Crystal record: BaInSb (I41md)

This crystal was modelled from BaInAs (I41md; itself made from BaGe2 by substitution) by replacing As by Sb.

We optimised the atoms and lattice with plane-wave PBEsol in VASP, keeping the symmetry.

Computing times, on virtual CPUs of a shared server
Method | k-points | One run
PBEsol (VASP) | 8×8×8 | 4.2 min on 1 CPU
One run is the wall time to compute the 6-atom cell from scratch, at fixed geometry with those k-points, plus any analysis of its bands, orbitals and charges, which differs between methods.

A machine-learned potential finds that this structure, once disturbed, distorts and gains at least 34 meV per atom. The density of states is a broadened average over interpolated bands, and can be 20% or more from the value at the Fermi level itself.

Tetragonal, I41md (No. 109), with a = 4.763 Å, c = 18.469 Å
Sb 4a (0, 0, 0.8287)
In 4a (0, 0, 0.6690)
Ba 4a (0, 0, 0.2523)

Property | PBEsol
Formation energy (eV/atom) | −0.611
Volume per atom (Å³) | 34.92
Density of states at E_F (states/eV per atom) | 0.51

It has no band gap in PBEsol. The machine-learned potential PET-MAD-S 1.6 has no result, as it relaxes the parent to another structure.